Relaxed structures: Cs2Y2MgZnSe6

In Cs2Y2MgZnSe6, every Zn atom was replaced by Ca or Cd. Each began in the structure of Cs2Y2MgZnSe6, and the atoms and the lattice relaxed within its symmetry.

Cs2Y2CaMgSe6 (Amm2), relaxed in PBEsol:
{"group": "Amm2", "cell": {"a": 11.264, "b": 4.288, "c": 15.851}, "sites": [["Ca", "2a", 0, 0, 0.452], ["Cs", "2a", 0, 0, 0.7338], ["Cs", "2b", 0.5, 0, 0.2621], ["Mg", "2b", 0.5, 0, 0.5405], ["Se", "2a", 0, 0, 0.0577], ["Se", "2b", 0.5, 0, 0.9485], ["Se", "4c", 0.2194, 0, 0.3821], ["Se", "4c", 0.3034, 0, 0.6185], ["Y", "4c", 0.2578, 0, 0.0021]]}

Cs2Y2MgCdSe6 (Amm2), relaxed in PBEsol:
{"group": "Amm2", "cell": {"a": 10.991, "b": 4.216, "c": 15.81}, "sites": [["Cd", "2a", 0, 0, 0.4597], ["Cs", "2a", 0, 0, 0.7439], ["Cs", "2b", 0.5, 0, 0.2572], ["Mg", "2b", 0.5, 0, 0.5369], ["Se", "2a", 0, 0, 0.0627], ["Se", "2b", 0.5, 0, 0.9433], ["Se", "4c", 0.2049, 0, 0.3798], ["Se", "4c", 0.3016, 0, 0.6176], ["Y", "4c", 0.2476, 0, 0.0007]]}

Cs2Y2MgCdSe6 (Amm2), held on the lattice of Cs2Y2MgZnSe6, relaxed in r2SCAN:
{"group": "Amm2", "cell": {"a": 11.091, "b": 4.205, "c": 16.066}, "sites": [["Cd", "2a", 0, 0, 0.4564], ["Cs", "2a", 0, 0, 0.7417], ["Cs", "2b", 0.5, 0, 0.2598], ["Mg", "2b", 0.5, 0, 0.5396], ["Se", "2a", 0, 0, 0.0596], ["Se", "2b", 0.5, 0, 0.947], ["Se", "4c", 0.2053, 0, 0.3799], ["Se", "4c", 0.3026, 0, 0.6172], ["Y", "4c", 0.2482, 0, 0.0008]]}

Cs2Y2MgCdSe6 (Amm2), held on the lattice of Cs2Y2MgZnSe6, relaxed in PBEsol:
{"group": "Amm2", "cell": {"a": 10.927, "b": 4.153, "c": 15.788}, "sites": [["Cd", "2a", 0, 0, 0.458], ["Cs", "2a", 0, 0, 0.7434], ["Cs", "2b", 0.5, 0, 0.2579], ["Mg", "2b", 0.5, 0, 0.5387], ["Se", "2a", 0, 0, 0.0628], ["Se", "2b", 0.5, 0, 0.9432], ["Se", "4c", 0.2057, 0, 0.3783], ["Se", "4c", 0.3008, 0, 0.6191], ["Y", "4c", 0.2476, 0, 0.0006]]}
